Relaxed structures: SnO2

One point defect at a time was put into SnO2: O vacancy; Sn vacancy; H interstitial. The perfect cell has 24 atoms. Its lattice was held, and the atoms relaxed.

A neutral O vacancy in SnO2 (P42/mnm), 24-atom cell, relaxed in PBE (CP2K):
{"group": "Imm2", "cell": {"a": 6.856, "b": 13.106, "c": 6.856}, "sites": [["O", "2a", 0, 0, 0.1939], ["O", "2a", 0, 0, 0.8093], ["O", "2b", 0, 0.5, 0.1946], ["O", "4d", 0, 0.2469, 0.805], ["O", "4d", 0, 0.2534, 0.1903], ["O", "8e", 0.192, 0.124, 0.4943], ["O", "8e", 0.1925, 0.3752, 0.5116], ["Sn", "2a", 0, 0, 0.5025], ["Sn", "2b", 0, 0.5, 0.4961], ["Sn", "4d", 0, 0.1253, 0.0035], ["Sn", "4d", 0, 0.2497, 0.4974], ["Sn", "4d", 0, 0.3773, 0.9905]]}

A neutral H interstitial in SnO2 (P42/mnm), 24-atom cell, relaxed in PBE (CP2K):
25
Lattice="-4.8478 0 -4.8478 -4.8478 0 4.8478 4.8478 6.553 0" pbc="T T T"
O -3.599 1.626 -4.107
O -1.428 3.25 -3.257
O -1.383 6.55 -3.316
Sn -2.444 4.903 -2.448
Sn -2.363 1.626 -2.265
O -3.468 0.01 -1.565
O -3.468 3.242 -1.565
O -1.036 4.931 -0.89
O -6.032 1.626 -0.788
O -0.939 1.626 -0.792
Sn -0.01 3.34 -0.05
Sn -4.858 6.466 -0.05
Sn -4.895 0 -0.005
Sn -4.895 3.253 -0.005
H -7.641 1.626 0.133
O -3.87 1.626 0.82
O -3.854 4.88 0.851
O 0.993 4.926 0.851
O -1.383 3.255 1.531
O -6.276 0.002 1.591
Sn -2.429 1.626 2.319
Sn -2.444 4.903 2.4
O -3.427 3.255 3.266
O 1.421 6.55 3.266
O -1.036 4.874 3.958
